Relaxed structures: BaMnO3

One point defect at a time was put into BaMnO3: Mn vacancy; Ba vacancy (site 1 of 2); Ba vacancy (site 2 of 2). The perfect cell has 40 atoms. Its lattice was held, and the atoms relaxed.

BaMnO3 (P63/mmc), spin-polarized, not the ground state, relaxed in PBEsol (Quantum ESPRESSO):
{"group": "P6_3/mmc", "cell": {"a": 5.616, "c": 9.183}, "sites": [["Ba", "2a", 0, 0, 0], ["Ba", "2c", "1/3", "2/3", 0.25], ["Mn", "4f", "1/3", "2/3", 0.6129], ["O", "6g", 0, 0.5, 0], ["O", "6h", 0.1872, 0.3744, 0.75]]}

A neutral Mn vacancy in BaMnO3 (P63/mmc), 40-atom cell, spin-polarized, not the ground state, relaxed in PBEsol (Quantum ESPRESSO):
39
Lattice="5.6158 0 0 -2.8079 4.8634 0 0 0 18.3667" pbc="T T T"
Ba 0 0 0.193
Ba 2.808 1.621 2.34
O 0 1.73 2.476
O -1.31 3.998 2.476
O 1.31 3.998 2.476
Mn 0 3.242 3.261
Ba 0 0 4.681
O 2.808 0.036 4.656
O 1.435 2.414 4.656
O 4.181 2.414 4.656
Mn 2.808 1.621 5.569
O 1.578 0.911 6.928
O 4.038 0.911 6.928
O 2.808 3.041 6.928
Ba 0 3.242 6.858
Mn 2.808 1.621 8.12
Ba 0 0 9.174
O -1.402 2.433 9.192
O 1.402 2.433 9.192
O 0 4.861 9.192
Mn 0 3.242 10.204
Ba 2.808 1.621 11.469
O 0 1.825 11.462
O -1.227 3.951 11.462
O 1.227 3.951 11.462
Mn 0 3.242 12.735
O -1.398 2.435 13.735
O 1.398 2.435 13.735
O 0 4.857 13.735
Ba 0 0 13.767
Mn 2.808 1.621 14.827
O 1.581 0.913 15.985
O 4.035 0.913 15.985
O 2.808 3.038 15.985
Ba 0 3.242 16.087
Mn 2.808 1.621 17.434
O 2.808 0.121 18.214
O 1.509 2.371 18.214
O 4.107 2.371 18.214

A neutral Ba vacancy (site 1 of 2) in BaMnO3 (P63/mmc), 40-atom cell, spin-polarized, not the ground state, relaxed in PBEsol (Quantum ESPRESSO):
{"group": "P-3m1", "cell": {"a": 5.616, "c": 18.367}, "sites": [["Ba", "1b", 0, 0, 0.5], ["Ba", "2c", 0, 0, 0.2451], ["Ba", "2d", "1/3", "2/3", 0.1206], ["Ba", "2d", "1/3", "2/3", 0.6258], ["Mn", "2d", "1/3", "2/3", 0.3048], ["Mn", "2d", "1/3", "2/3", 0.4429], ["Mn", "2d", "1/3", "2/3", 0.809], ["Mn", "2d", "1/3", "2/3", 0.9478], ["O", "3e", 0, 0.5, 0], ["O", "3f", 0, 0.5, 0.5], ["O", "6i", 0.0021, 0.501, 0.2499], ["O", "6i", 0.1876, 0.3753, 0.3749], ["O", "6i", 0.1909, 0.3818, 0.875]]}

A neutral Ba vacancy (site 2 of 2) in BaMnO3 (P63/mmc), 40-atom cell, spin-polarized, not the ground state, relaxed in PBEsol (Quantum ESPRESSO):
{"group": "Amm2", "cell": {"a": 18.367, "b": 5.616, "c": 9.727}, "sites": [["Ba", "2b", 0.5, 0, 0.6667], ["Ba", "4c", 0.1109, 0, 0], ["Ba", "4c", 0.2487, 0, 0.3333], ["Ba", "4c", 0.3732, 0, 0], ["Mn", "4c", 0.067, 0, 0.3333], ["Mn", "4c", 0.1751, 0, 0.6667], ["Mn", "4c", 0.3149, 0, 0.6667], ["Mn", "4c", 0.4307, 0, 0.3334], ["O", "2a", 0, 0, 0.1905], ["O", "2b", 0.5, 0, 0.1878], ["O", "4c", 0.1268, 0, 0.4973], ["O", "4c", 0.2486, 0, 0.8114], ["O", "4c", 0.3747, 0, 0.4998], ["O", "4d", 0, 0.2143, 0.4047], ["O", "4e", 0.5, 0.2183, 0.4061], ["O", "8f", 0.1268, 0.246, 0.2513], ["O", "8f", 0.2486, 0.217, 0.5943], ["O", "8f", 0.3747, 0.2497, 0.2501]]}
